Relaxed structures: NiAu2O4

Biaxial strain was applied to NiAu2O4 in the (001) plane. Positive strain is tensile. Indices refer to the conventional cell of the ordered crystal (I41/a). The atoms and the rest of the lattice relaxed, so that the only stress is the imposed one.

NiAu2O4 (I41/a), -1% biaxial strain in the (001) plane, relaxed in PBE (VASP):
{"group": "I4_1/a", "origin": 2, "cell": {"a": 5.495, "c": 11.246}, "sites": [["Au", "8c", 0, 0, 0], ["Ni", "4b", 0, 0.25, 0.625], ["O", "16f", 0.1917, 0.4724, 0.3964]]}

NiAu2O4 (I41/a), -0.5% biaxial strain in the (001) plane, relaxed in PBE (VASP):
{"group": "I4_1/a", "origin": 2, "cell": {"a": 5.523, "c": 11.191}, "sites": [["Au", "8c", 0, 0, 0], ["Ni", "4b", 0, 0.25, 0.625], ["O", "16f", 0.1922, 0.4736, 0.3964]]}

NiAu2O4 (I41/a), +0.5% biaxial strain in the (001) plane, relaxed in PBE (VASP):
{"group": "I4_1/a", "origin": 2, "cell": {"a": 5.578, "c": 11.084}, "sites": [["Au", "8c", 0, 0, 0], ["Ni", "4b", 0, 0.25, 0.625], ["O", "16f", 0.1931, 0.476, 0.3964]]}

NiAu2O4 (I41/a), +1% biaxial strain in the (001) plane, relaxed in PBE (VASP):
{"group": "I4_1/a", "origin": 2, "cell": {"a": 5.606, "c": 11.032}, "sites": [["Au", "8c", 0, 0, 0], ["Ni", "4b", 0, 0.25, 0.625], ["O", "16f", 0.1936, 0.4772, 0.3964]]}

NiAu2O4 (I41/a), +1% biaxial strain in the (001) plane, other dimensions held, relaxed in PBE (VASP):
{"group": "I4_1/a", "origin": 2, "cell": {"a": 5.606, "c": 11.139}, "sites": [["Au", "8c", 0, 0, 0], ["Ni", "4b", 0, 0.25, 0.625], ["O", "16f", 0.195, 0.4778, 0.3955]]}
